Crystal record: Ta2VC (P63/mmc)

This crystal was built from Ti2VC (P63/mmc; itself made from Ti2AlC by substitution) by replacing Ti by Ta.

How was it computed?
The geometry is from r2SCAN (our DFT code, 500 eV cutoff) under symmetry constraints. Values from the hybrid HSE06 (our DFT code), PBEsol (our DFT code) and the machine-learned potential PET-OMat-S follow a separate relaxation.

Computing times, on virtual CPUs of a shared AMD EPYC server
Method | k-points | One run
r2SCAN (our DFT code) | 14×14×3 | 42 s on 1 CPU
r2SCAN (VASP) | 14×14×3 | not given
PBEsol (our DFT code) | 14×14×3 | 21 s on 1 CPU
r2SCAN+D3(BJ) (our DFT code) | 14×14×3 | 21 s on 1 CPU
SCAN+rVV10 (VASP) | 14×14×3 | not given
HSE06 (our DFT code) | 11×11×3 | 34 s on 6 CPUs
PET-OMat-S | n/a | under 1 s on 1 CPU
PBEsol+DMFT (w2dynamics) | 14×14×4 | not given
One run is the wall time to compute the 8-atom cell from scratch, at fixed geometry with those k-points, plus any analysis of its bands, orbitals and charges, which differs between methods. DMFT's k-points and times are for primitive cells, which can have fewer atoms, and one run covers its bands and all the iterations of its loop.

A machine-learned potential finds that this structure, once disturbed, distorts and gains at least 16 meV per atom. The formation energy's elemental references include diamond-cubic C. HSE06 tends to make a metal's bands too wide and its moments too large, so a GGA is often nearer to measurement. The density of states is a broadened average over interpolated bands, and can be 20% or more from the value at the Fermi level itself.

Where are the atoms?
data_Ta2VC
_symmetry_space_group_name_H-M 'P63/mmc'
_symmetry_Int_Tables_number 194
_cell_length_a 3.038
_cell_length_b 3.038
_cell_length_c 14.13
_cell_angle_alpha 90
_cell_angle_beta 90
_cell_angle_gamma 120
loop_
_atom_site_label
_atom_site_fract_x
_atom_site_fract_y
_atom_site_fract_z
C1 0 0 0
Ta1 0.3333 0.6667 0.0924
V1 0.6667 0.3333 0.25

What is known of its stability?
At 0 K, PBEsol finds it unstable, with imaginary vibration at the zone centre (down to 76i cm⁻¹).

What does the calculation predict?
Property | r2SCAN | HSE06 | PBEsol | PET-OMat-S
Formation energy (eV/atom) | −0.272 | −0.283 | −0.225 | −0.258
Volume per atom (Å³) | 14.12 | 14.03 | 13.87 | 14.33
Density of states at E_F (states/eV per atom) | 0.97 | 0.73 | 1.06 | n/a
Highest phonon at Γ (cm⁻¹) | n/a | n/a | 672 | 646

It has no band gap in r2SCAN, and the states at the Fermi level are mainly V d and Ta d. It has none in HSE06 either. Dynamical mean-field theory (PBEsol+DMFT in w2dynamics; U = 4.9 eV and J = 0.64 eV on V d) describes the paramagnet at 600 K. Such results depend on U and J. The paramagnet is a metal whose quasiparticles are damped, so its mass enhancement is rough. It has a mass enhancement of 1.5 and unscreened d moments of up to 0.9 μB.